Ti3Mg2 (R-3m)

Ti3Mg2 was modelled from Ti3Al2 (R-3m) by replacing Al by Mg.

Method
The geometry is from r2SCAN (our DFT code, 500 eV cutoff) under symmetry constraints. Single-point runs followed with PBEsol+SOC (VASP). Values from PBEsol (our DFT code) follow a separate relaxation.

Computing times, on virtual CPUs of a shared AMD EPYC server
Method | k-points | One run
r2SCAN (our DFT code) | 10×10×10 | 80 s on 1 CPU
PBEsol (our DFT code) | 10×10×10 | 37 s on 1 CPU
PBEsol+SOC (VASP) | 10×10×10 | not given
PBEsol+DMFT (w2dynamics) | 10×10×10 | not given
One run is the wall time to compute the 5-atom cell from scratch, at fixed geometry with those k-points, plus any analysis of its bands, orbitals and charges, which differs between methods. DMFT's k-points and times are for primitive cells, which can have fewer atoms, and one run covers its bands and all the iterations of its loop.

r2SCAN tends to overstate a metal's moments. The density of states is a broadened average over interpolated bands, and can be 20% or more from the value at the Fermi level itself. Bulk Ti3Mg2 was computed with parallel spins. At its relaxed geometry under PBEsol, one antiparallel start ends about 15 meV per magnetic atom higher, and no other order was tried. That test may not hold for r2SCAN, which finds much larger moments.

Properties
Formation energy (eV/atom): r2SCAN gives 0.209, PBEsol gives 0.264
Spin moment per atom (μB): r2SCAN gives 0.44, PBEsol gives 0.39, PBEsol+SOC gives 0.43
Volume per atom (Å³): r2SCAN gives 18.87, PBEsol gives 18.26
Density of states at E_F (states/eV per atom): r2SCAN gives 1.04, PBEsol gives 1.28, PBEsol+SOC gives 1.30

It has no band gap in r2SCAN, and the states at the Fermi level are mainly Ti d. The hybrid HSE03 in our DFT code has no result, as its electronic state failed the program's own checks. The hybrid HSE06 in our DFT code has no result, as its electronic state failed the program's own checks. Dynamical mean-field theory (PBEsol+DMFT in w2dynamics; U = 3.7 eV and J = 0.57 eV on Ti d) describes the paramagnet at 600 K. Such results depend on U and J. The paramagnet is a Fermi liquid. It has a mass enhancement of 1.5 and no large unscreened d moment.

Stability
At 0 K, r2SCAN finds no imaginary vibration at the zone centre, though PBEsol finds almost no stiffness against one strain. In r2SCAN it is unstable against its elements.

Structure
The crystal is trigonal (R-3m). Its primitive cell in POSCAR format:
Ti3Mg2
1.0
2.3706 1.3687 4.8473
-2.3706 1.3687 4.8473
0 -2.7374 4.8473
Mg Ti
2 3
Direct
0.4017 0.4017 0.4017
0.5983 0.5983 0.5983
0 0 0
0.1975 0.1975 0.1975
0.8025 0.8025 0.8025